Relaxed structures: W5Mo3

In W5Mo3, every W atom was replaced by Co, Nb, Ru or Ta. Each began in the structure of W5Mo3, and the atoms and the lattice relaxed within its symmetry.

W5Mo3 (R32), relaxed in LDA (VASP):
{"group": "R32", "cell": {"a": 7.061, "c": 8.644}, "sites": [["Mo", "9e", 0, 0.2508, 0.5], ["W", "6c", 0, 0, 0.2505], ["W", "9d", 0, 0.7508, 0]]}

Co5Mo3 (R32), relaxed in LDA (VASP):
{"group": "R32", "cell": {"a": 6.312, "c": 8.185}, "sites": [["Co", "6c", 0, 0, 0.2405], ["Co", "9d", 0, 0.7652, 0], ["Mo", "9e", 0, 0.2545, 0.5]]}

Co5Mo3 (R32), relaxed in AM05 (SIESTA):
{"group": "R32", "cell": {"a": 6.365, "c": 8.214}, "sites": [["Co", "6c", 0, 0, 0.2414], ["Co", "9d", 0, 0.7641, 0], ["Mo", "9e", 0, 0.255, 0.5]]}

Nb5Mo3 (R32), relaxed in LDA (VASP):
{"group": "R32", "cell": {"a": 7.368, "c": 8.607}, "sites": [["Mo", "9e", 0, 0.2571, 0.5], ["Nb", "6c", 0, 0, 0.2636], ["Nb", "9d", 0, 0.7577, 0]]}

Nb5Mo3 (R32), relaxed in AM05 (SIESTA):
{"group": "R32", "cell": {"a": 7.316, "c": 8.819}, "sites": [["Mo", "9e", 0, 0.256, 0.5], ["Nb", "6c", 0, 0, 0.26], ["Nb", "9d", 0, 0.7551, 0]]}

Ru5Mo3 (R32), relaxed in LDA (VASP):
{"group": "R32", "cell": {"a": 6.758, "c": 8.557}, "sites": [["Mo", "9e", 0, 0.2529, 0.5], ["Ru", "6c", 0, 0, 0.2478], ["Ru", "9d", 0, 0.7644, 0]]}

Ru5Mo3 (R32), relaxed in AM05 (SIESTA):
{"group": "R32", "cell": {"a": 6.816, "c": 8.566}, "sites": [["Mo", "9e", 0, 0.2533, 0.5], ["Ru", "6c", 0, 0, 0.2494], ["Ru", "9d", 0, 0.7631, 0]]}

Ta5Mo3 (R32), relaxed in LDA (VASP):
{"group": "R32", "cell": {"a": 7.274, "c": 8.784}, "sites": [["Mo", "9e", 0, 0.2579, 0.5], ["Ta", "6c", 0, 0, 0.2618], ["Ta", "9d", 0, 0.7567, 0]]}

Ta5Mo3 (R32), relaxed in r2SCAN (VASP):
{"group": "R32", "cell": {"a": 7.384, "c": 8.886}, "sites": [["Mo", "9e", 0, 0.259, 0.5], ["Ta", "6c", 0, 0, 0.264], ["Ta", "9d", 0, 0.758, 0]]}

Ta5Mo3 (R32), relaxed in AM05 (SIESTA):
{"group": "R32", "cell": {"a": 7.306, "c": 8.846}, "sites": [["Mo", "9e", 0, 0.2575, 0.5], ["Ta", "6c", 0, 0, 0.2614], ["Ta", "9d", 0, 0.7564, 0]]}

Co5Mo3 (R32), held on the lattice of W5Mo3, spin-polarized, relaxed in PBEsol (Quantum ESPRESSO):
{"group": "R32", "cell": {"a": 7.102, "c": 8.695}, "sites": [["Co", "6c", 0, 0, 0.2386], ["Co", "9d", 0, 0.7825, 0], ["Mo", "9e", 0, 0.2883, 0.5]]}

Co5Mo3 (R32), held on the lattice of W5Mo3, spin-polarized, relaxed in LDA (VASP) (doubtful):
{"group": "R32", "cell": {"a": 7.061, "c": 8.645}, "sites": [["Co", "6c", 0, 0, 0.2371], ["Co", "9d", 0, 0.7943, 0], ["Mo", "9e", 0, 0.2913, 0.5]]}

Co5Mo3 (R32), held on the lattice of W5Mo3, spin-polarized, relaxed in AM05 (SIESTA):
{"group": "R32", "cell": {"a": 7.1, "c": 8.692}, "sites": [["Co", "6c", 0, 0, 0.2399], ["Co", "9d", 0, 0.7819, 0], ["Mo", "9e", 0, 0.2841, 0.5]]}
